Relaxed structures: InP

Biaxial strain was applied to InP in the (001) plane. Positive strain is tensile. The atoms and the rest of the lattice relaxed, so that the only stress is the imposed one.

InP (F-43m), -0.5% biaxial strain in the (001) plane, relaxed in PBE (Quantum ESPRESSO):
{"group": "I-4m2", "cell": {"a": 4.194, "c": 5.992}, "sites": [["In", "2a", 0, 0, 0], ["P", "2d", 0, 0.5, 0.75]]}

InP (F-43m), +0.5% biaxial strain in the (001) plane, relaxed in PBE (Quantum ESPRESSO):
{"group": "I-4m2", "cell": {"a": 4.236, "c": 5.93}, "sites": [["In", "2a", 0, 0, 0], ["P", "2d", 0, 0.5, 0.75]]}

InP (F-43m), +1% biaxial strain in the (001) plane, other dimensions held, relaxed in PBE (Quantum ESPRESSO):
{"group": "I-4m2", "cell": {"a": 4.257, "c": 5.961}, "sites": [["In", "2a", 0, 0, 0], ["P", "2d", 0, 0.5, 0.75]]}
